Relaxed structures: ZrNi8

In ZrNi8, the spins of the Ni atoms were started parallel, alternating in sign from one plane of Ni to the next, or absent. The atoms, the lattice and the sizes of the moments relaxed in each state.

ZrNi8 (I4/mmm), spins ferromagnetic, relaxed in r2SCAN (VASP):
{"group": "I4/mmm", "cell": {"a": 7.613, "c": 3.592}, "sites": [["Ni", "8h", 0.1746, 0.1746, 0.5], ["Ni", "8i", 0, 0.3405, 0], ["Zr", "2a", 0, 0, 0]]}

ZrNi8 (I4/mmm), spins ferromagnetic, relaxed in PBEsol (VASP):
{"group": "I4/mmm", "cell": {"a": 7.566, "c": 3.575}, "sites": [["Ni", "8h", 0.1746, 0.1746, 0.5], ["Ni", "8i", 0, 0.3401, 0], ["Zr", "2a", 0, 0, 0]]}

ZrNi8 (I4/mmm), spins alternating (001) planes, relaxed in r2SCAN (VASP):
{"group": "I4/mmm", "cell": {"a": 7.598, "c": 3.589}, "sites": [["Ni", "8h", 0.1748, 0.1748, 0.5], ["Ni", "8i", 0, 0.3402, 0], ["Zr", "2a", 0, 0, 0]]}

ZrNi8 (I4/mmm), spins alternating (001) planes, relaxed in PBEsol (VASP):
{"group": "I4/mmm", "cell": {"a": 7.563, "c": 3.574}, "sites": [["Ni", "8h", 0.1747, 0.1747, 0.5], ["Ni", "8i", 0, 0.34, 0], ["Zr", "2a", 0, 0, 0]]}

ZrNi8 (I4/mmm), no spin, relaxed in r2SCAN (VASP):
{"group": "I4/mmm", "cell": {"a": 7.595, "c": 3.587}, "sites": [["Ni", "8h", 0.1749, 0.1749, 0.5], ["Ni", "8i", 0, 0.3403, 0], ["Zr", "2a", 0, 0, 0]]}

ZrNi8 (I4/mmm), no spin, relaxed in PBEsol (VASP):
{"group": "I4/mmm", "cell": {"a": 7.565, "c": 3.571}, "sites": [["Ni", "8h", 0.1746, 0.1746, 0.5], ["Ni", "8i", 0, 0.34, 0], ["Zr", "2a", 0, 0, 0]]}
